K2ZrWO6 (Fm-3m)

The starting structure is a calculated one from the Alexandria database (agm004923527).

The geometry is from r2SCAN (VASP, 520 eV cutoff) under symmetry constraints. Values from the hybrid HSE06 (VASP) follow a separate relaxation.

Computing times, on virtual CPUs of a shared AMD EPYC server
Method | k-points | One run
r2SCAN (VASP) | 5×5×5 | 1.8 min on 1 CPU
MS-B86bl (VASP) | 5×5×5 | 2.4 min on 1 CPU
LAK (VASP) | 5×5×5 | 3.8 min on 1 CPU
r2SCAN50 (VASP) | 3×3×3 | 4.3 min on 16 CPUs
HSE06 (VASP) | 3×3×3 | 3.8 min on 16 CPUs
One run is the wall time to compute the 10-atom cell from scratch, at fixed geometry with those k-points, plus any analysis of its bands, orbitals and charges, which differs between methods. Semilocal runs correct the energies, forces and stresses of r2SCAN50 (VASP) and HSE06 (VASP) for a coarse k-mesh, and a single run's time leaves them out.

Spin-orbit coupling is left out of the properties listed below, though the crystal holds W. For the thermal conductivity, force constants were fitted to randomly displaced supercells, with k-meshes of their own, for the phonons' Boltzmann equation with three-phonon, four-phonon and isotope scattering. The crystal is perfect, ordered and at its 0 K volume, and conduction and scattering by electrons are left out. With r2SCAN or PBEsol, half of about 90 measured crystals came within a fifth and nine in ten within a factor of 2, not counting the softest and most anharmonic, for which no value is given. Heat that tunnels between modes is added, by Wigner's formula. Where no program gave Born charges under r2SCAN, PBEsol's were used, which in eleven tests changed a value by up to 4%. A learned potential lacks long-range dipole forces, and is typically 10 to 25% from DFT. The HSE06 k-mesh is coarse, which can put its gap about 0.05 eV off.

The crystal is cubic (Fm-3m). Its primitive cell in POSCAR format:
K2ZrWO6
1.0
0 4.0362 4.0362
4.0362 0 4.0362
4.0362 4.0362 0
O K Zr W
6 2 1 1
Direct
0.7393 0.2607 0.2607
0.2607 0.7393 0.7393
0.2607 0.7393 0.2607
0.7393 0.2607 0.7393
0.2607 0.2607 0.7393
0.7393 0.7393 0.2607
0.25 0.25 0.25
0.75 0.75 0.75
0 0 0
0.5 0.5 0.5

At 0 K, r2SCAN finds no imaginary vibration at the zone centre.

Method | Band gap (eV) | Formation energy (eV/atom) | Volume per atom (Å³) | Mean lattice thermal conductivity at 300 K (W/(m K))
r2SCAN | 2.32 | −2.797 | 13.15 | 9.0
HSE06 | 3.28 | −2.595 | 13.05 | n/a

In r2SCAN the gap is direct; the valence edge is mainly O p; the conduction edge is mainly W d and Zr d. r2SCAN50 typically makes a semiconductor's gap 2.2 eV too wide. The hybrid r2SCAN50 in the program VASP disagrees on the band gap, giving 6.52 eV.